Relaxed structures: La2CoPtO6

One point defect at a time was put into La2CoPtO6: O vacancy (site 2 of 3); La vacancy; H interstitial. The perfect cell has 40 atoms. Its lattice was held, and the atoms relaxed.

La2CoPtO6 (P21/c), spin-polarized, relaxed in r2SCAN:
{"group": "P2_1/c", "cell": {"a": 5.557, "b": 5.717, "c": 9.651, "beta": 125.05}, "sites": [["Co", "2a", 0, 0, 0], ["La", "4e", 0.2383, 0.5484, 0.25], ["O", "4e", 0.1599, 0.7034, 0.9553], ["O", "4e", 0.2499, 0.2092, 0.9527], ["O", "4e", 0.3364, 0.5238, 0.7499], ["Pt", "2d", 0.5, 0, 0.5]]}

A neutral O vacancy (site 2 of 3) in La2CoPtO6 (P21/c), 40-atom cell, spin-polarized, relaxed in r2SCAN:
39
Lattice="5.5574 5.7175 -0.0052 -5.5574 5.7175 0.0052 5.5507 0 7.8954" pbc="T T T"
Pt -2.746 2.846 0.021
Co -0.006 5.725 0.012
Co 5.548 5.722 -0.001
O 1.16 4.032 0.207
O -3.856 6.879 0.378
O 1.673 6.903 0.371
O 1.15 9.722 0.39
La 0.137 2.635 1.849
O 3.236 3.055 1.957
La 2.773 5.48 1.979
O -0.53 5.793 1.996
O 5.075 5.972 1.966
La 0.047 8.248 2.009
O 3.331 8.599 2.005
La -2.945 5.364 2.073
O 1.598 1.246 3.607
O 1.074 4.019 3.596
O 1.633 6.813 3.609
O 1.169 9.604 3.571
Co 2.751 2.892 3.941
Co 2.746 8.546 3.921
Pt -0.029 5.671 3.964
Pt 5.41 5.986 3.987
O 4.405 1.658 4.322
O 3.877 4.652 4.309
O 3.926 10.175 4.351
La 5.537 3.239 5.805
O 2.297 2.804 5.945
O 0.437 5.5 5.945
O 5.99 5.759 5.919
La 8.405 6.038 5.927
O 2.386 8.32 5.886
La 5.491 8.809 5.948
La 2.755 5.882 5.989
O 4.443 1.715 7.459
O 3.939 4.496 7.539
O 9.468 4.513 7.495
O 4.449 7.42 7.579
Pt 2.804 8.56 7.875

A neutral O vacancy (site 2 of 3) in La2CoPtO6 (P21/c), 40-atom cell, spin-polarized, relaxed in PBEsol:
39
Lattice="5.4525 5.7846 -0.0151 -5.4525 5.7846 0.0151 5.4317 0 7.7652" pbc="T T T"
Co -0.006 5.787 0.008
Co 5.449 5.785 -0.004
Pt 2.759 8.659 0.019
O 1.114 4.08 0.223
O -3.759 6.937 0.373
O 1.662 6.956 0.364
O 1.086 9.821 0.379
La 0.164 2.605 1.813
O -0.531 5.894 1.922
O 4.975 6.044 1.906
O 3.174 3.092 1.96
La -2.911 5.377 2.048
La 2.691 5.485 1.954
La 0.06 8.291 1.964
O 3.275 8.726 2.019
O 1.016 4.045 3.546
O 1.125 9.701 3.525
O 1.586 1.253 3.552
O 1.645 6.887 3.556
Co 2.684 2.923 3.875
Pt -0.039 5.756 3.9
Pt 5.311 6.031 3.916
Co 2.691 8.633 3.852
O 4.335 1.712 4.24
O 3.775 4.706 4.239
O 3.774 10.354 4.266
La 5.406 3.313 5.711
O 2.33 8.411 5.749
O 2.231 2.817 5.814
O 5.865 5.779 5.844
La 8.254 6.169 5.823
La 5.337 8.998 5.827
O 0.424 5.569 5.886
La 2.728 6.009 5.898
O 4.392 1.745 7.348
O 3.831 4.565 7.43
O 9.262 4.593 7.371
O 4.386 7.504 7.421
Pt 2.743 8.663 7.745

A neutral La vacancy in La2CoPtO6 (P21/c), 40-atom cell, spin-polarized, relaxed in r2SCAN:
39
Lattice="5.5574 5.7175 -0.0052 -5.5574 5.7175 0.0052 5.5507 0 7.8954" pbc="T T T"
Pt 2.784 2.884 0.014
Co 0.194 5.724 0.076
Co 5.418 5.696 0.127
O 1.056 3.968 0.209
O 1.515 6.993 0.229
O -3.938 6.957 0.331
O 1.132 9.763 0.346
O 5.218 5.854 1.923
La 0.051 2.675 1.971
O 3.236 2.803 2.009
La -2.828 5.539 1.956
O -0.424 5.802 1.993
La 0.09 8.281 2.025
O 3.228 8.785 1.962
O 1.587 1.211 3.6
O 1.165 9.829 3.565
Co 2.755 3.006 3.823
O 1.049 3.964 3.76
O 1.564 7.012 3.762
Pt 5.535 5.726 3.915
Co 2.775 8.528 3.906
Pt 0.025 5.703 3.975
O 3.933 10.235 4.244
O 4.405 1.623 4.265
O 4.396 7.365 4.325
O 4.035 4.445 4.415
O 2.358 2.753 5.888
La 5.52 3.09 5.908
O 6.017 5.603 5.88
La 2.836 5.975 5.889
La 8.411 5.99 5.872
O 2.368 8.496 5.93
La 5.501 8.817 5.948
O 0.418 5.625 5.99
O 9.533 4.465 7.415
O 4.376 1.686 7.541
O 3.923 4.512 7.58
O 4.36 7.353 7.581
Pt 2.759 2.869 7.89

A neutral La vacancy in La2CoPtO6 (P21/c), 40-atom cell, spin-polarized, relaxed in PBEsol:
39
Lattice="5.4525 5.7846 -0.0151 -5.4525 5.7846 0.0151 5.4317 0 7.7652" pbc="T T T"
Pt 2.733 2.934 0.01
Co 0.201 5.767 0.091
Co 5.328 5.766 0.067
O 1.018 4.004 0.226
O -3.821 7.026 0.343
O 1.553 7.03 0.263
O 1.079 9.848 0.343
La 0.076 2.602 1.93
La -2.82 5.503 1.936
O -0.446 5.906 1.935
O 5.109 5.923 1.875
O 3.161 2.936 1.981
La 0.078 8.325 1.964
O 3.173 8.869 1.951
O 1.586 1.196 3.538
O 1.098 9.9 3.505
O 0.995 4 3.68
O 1.587 7.055 3.679
Co 2.688 3.06 3.776
Pt 5.417 5.782 3.844
Co 2.699 8.59 3.835
Pt 0.029 5.774 3.9
O 4.353 1.673 4.195
O 4.33 7.465 4.242
O 3.822 10.381 4.173
O 3.892 4.535 4.353
O 2.29 2.764 5.774
La 5.375 3.197 5.814
O 5.887 5.652 5.814
La 2.806 6.106 5.83
La 8.249 6.122 5.767
O 2.301 8.582 5.814
La 5.358 8.99 5.838
O 0.423 5.665 5.913
O 9.292 4.551 7.28
O 4.324 1.721 7.421
O 3.8 4.577 7.46
O 4.311 7.489 7.458
Pt 8.142 8.672 7.751

A neutral H interstitial in La2CoPtO6 (P21/c), 40-atom cell, spin-polarized, relaxed in r2SCAN:
41
Lattice="5.5574 5.7175 -0.0052 -5.5574 5.7175 0.0052 5.5507 0 7.8954" pbc="T T T"
Pt 2.729 8.515 0.01
O 1.073 4.006 0.348
O -3.932 6.859 0.354
O 1.702 6.855 0.421
O 1.075 9.674 0.364
H -1.155 4.567 0.496
O -0.584 5.733 1.909
O 5.026 5.824 1.936
La -0.011 8.177 1.929
La 0.057 2.518 1.98
O 3.192 2.916 1.969
La 2.681 5.348 1.983
La -2.996 5.413 2.044
O 3.256 8.71 1.962
O 1.042 9.693 3.541
O 1.566 1.133 3.615
O 1.07 4.001 3.589
O 1.597 6.823 3.586
Pt -0.069 5.669 3.916
Pt 5.494 5.659 3.932
Co 2.738 8.536 3.898
Co 2.728 2.816 3.969
O 4.372 1.622 4.288
O 3.851 4.507 4.32
O 4.381 7.334 4.31
O 3.839 10.246 4.284
O 2.231 2.659 5.934
La 5.5 3.067 5.883
O 6.024 5.463 5.877
O 0.439 5.588 5.915
La 2.798 6.023 5.887
La 8.363 5.958 5.933
O 2.279 8.416 5.889
La 5.435 8.852 5.894
O 4.396 1.685 7.535
O 9.414 4.489 7.513
O 4.403 7.376 7.458
O 3.861 4.492 7.569
Co 5.684 5.833 7.8
Co 11.063 5.682 7.876
Pt 2.73 8.537 7.882

A neutral H interstitial in La2CoPtO6 (P21/c), 40-atom cell, spin-polarized, relaxed in PBEsol:
41
Lattice="5.4525 5.7846 -0.0151 -5.4525 5.7846 0.0151 5.4317 0 7.7652" pbc="T T T"
Pt 2.662 8.608 -0.001
O 1.032 4.044 0.343
O -3.835 6.91 0.345
O 1.67 6.928 0.411
O 1.012 9.786 0.371
H -1.113 4.577 0.517
O -0.582 5.82 1.811
La 0.081 2.469 1.95
O 4.934 5.879 1.888
La -0.002 8.256 1.945
O 3.136 2.976 1.971
La -2.98 5.4 2.02
La 2.612 5.353 1.963
O 3.203 8.819 1.951
O 1.576 1.134 3.548
O 1.014 4.019 3.524
O 1.602 6.894 3.51
O 0.996 9.777 3.522
Pt -0.073 5.734 3.833
Co 2.693 8.631 3.834
Co 2.653 2.853 3.903
Pt 5.386 5.728 3.882
O 4.312 1.676 4.193
O 4.319 7.451 4.23
O 3.721 10.373 4.203
O 3.733 4.564 4.277
O 2.15 2.674 5.801
La 5.364 3.156 5.774
O 5.92 5.537 5.832
O 0.411 5.646 5.832
La 2.745 6.149 5.788
La 8.258 6.103 5.794
O 2.217 8.498 5.764
La 5.287 9.027 5.791
O 4.329 7.479 7.336
O 4.327 1.703 7.4
O 9.191 4.577 7.388
O 3.75 4.529 7.457
Pt 8.116 2.857 7.744
Co 10.837 5.749 7.731
Co 5.58 5.93 7.669
